Relaxed structures: SnZnGe2O6

One point defect at a time was put into SnZnGe2O6: O vacancy (2-fold site); F interstitial. The perfect cell has 40 atoms. Its lattice was held, and the atoms relaxed.

A neutral F interstitial in SnZnGe2O6 (R3), 40-atom cell, relaxed in r2SCAN:
{"group": "R3", "cell": {"a": 10.471, "c": 13.271}, "sites": [["F", "3a", 0, 0, 0.8345], ["Ge", "3a", 0, 0, 0.4884], ["Ge", "3a", 0, 0, 0.9758], ["Ge", "9b", 0.0002, 0.4959, 0.5024], ["Ge", "9b", 0.0099, 0.5062, 0.0041], ["O", "9b", 0.0138, 0.2222, 0.7385], ["O", "9b", 0.0207, 0.166, 0.4203], ["O", "9b", 0.0284, 0.6709, 0.4236], ["O", "9b", 0.0291, 0.2953, 0.2344], ["O", "9b", 0.0941, 0.8883, 0.9458], ["O", "9b", 0.1503, 0.6753, 0.9282], ["O", "9b", 0.1579, 0.0418, 0.0968], ["O", "9b", 0.1605, 0.1201, 0.5917], ["Sn", "3a", 0, 0, 0.2098], ["Sn", "9b", 0.0075, 0.4946, 0.2563], ["Zn", "3a", 0, 0, 0.6964], ["Zn", "9b", 0.012, 0.5037, 0.7485]]}

A neutral F interstitial in SnZnGe2O6 (R3), 40-atom cell, relaxed in PBEsol:
{"group": "R3", "cell": {"a": 10.483, "c": 13.298}, "sites": [["F", "3a", 0, 0, 0.8364], ["Ge", "3a", 0, 0, 0.4885], ["Ge", "3a", 0, 0, 0.9798], ["Ge", "9b", 0.0004, 0.4965, 0.5018], ["Ge", "9b", 0.0089, 0.5051, 0.0034], ["O", "9b", 0.0136, 0.2206, 0.7388], ["O", "9b", 0.0205, 0.167, 0.4203], ["O", "9b", 0.0277, 0.6717, 0.4255], ["O", "9b", 0.0305, 0.295, 0.2311], ["O", "9b", 0.0937, 0.8867, 0.9469], ["O", "9b", 0.1512, 0.6767, 0.9288], ["O", "9b", 0.1565, 0.0419, 0.0952], ["O", "9b", 0.1611, 0.121, 0.5924], ["Sn", "3a", 0, 0, 0.211], ["Sn", "9b", 0.0041, 0.4942, 0.2538], ["Zn", "3a", 0, 0, 0.6973], ["Zn", "9b", 0.0117, 0.5031, 0.7499]]}
